Pb2SnTiO6 (Amm2)

This crystal was derived from Pb2ZrTiO6 (Amm2; itself made from PbTiO3 by substitution) by replacing Zr by Sn.

Structure relaxed by PBEsol in our DFT code. Relaxed separately: the machine-learned potential MACE-MPA-0.

Computing times, on virtual CPUs of a shared Intel Xeon (Granite Rapids) server
Method | k-points | One run
PBEsol (our DFT code) | 6×5×5 | 96 s on 1 CPU
MACE-MPA-0 | n/a | under 1 s on 1 CPU
One run is the wall time to compute the 10-atom cell from scratch, at fixed geometry with those k-points, plus any analysis of its bands, orbitals and charges, which differs between methods.

Spin-orbit coupling is left out of the properties listed below, though the crystal holds Pb.

{"space_group": "Amm2 (No. 38)", "abc_angstrom": [3.99, 7.956, 8.25], "angles": [90, 90, 90], "sites": [["O", "2a", 0, 0, 0.9947], ["O", "4e", 0.5, 0.2409, 0.0006], ["O", "2b", 0.5, 0, 0.7425], ["O", "2a", 0, 0, 0.511], ["O", "2b", 0.5, 0, 0.2354], ["Ti", "2b", 0.5, 0, 0.9587], ["Sn", "2b", 0.5, 0, 0.4791], ["Pb", "4d", 0, 0.2283, 0.1936]]}

At 0 K, PBEsol finds it unstable, with imaginary vibration at the zone centre (down to 49i cm⁻¹).

Property | Method and value
Band gap (eV) | PBEsol gives 2.21
Formation energy (eV/atom) | PBEsol gives −1.910, MACE-MPA-0 gives −1.986
Volume per atom (Å³) | PBEsol gives 13.09, MACE-MPA-0 gives 13.76
Harmonic-mean electron mass (m_e) | PBEsol gives 0.356
Highest TO phonon at Γ (cm⁻¹) | PBEsol gives 770, MACE-MPA-0 gives 736

In PBEsol the gap is direct; the valence edge is mainly O p and Pb s; the conduction edge is mainly Pb p and O s. Local-orbital PBE in the program CP2K has no result, as it relaxes the crystal to another structure.

A sample of this composition has been made, with a cell that fits P4mm (Jaffe et al., 1955).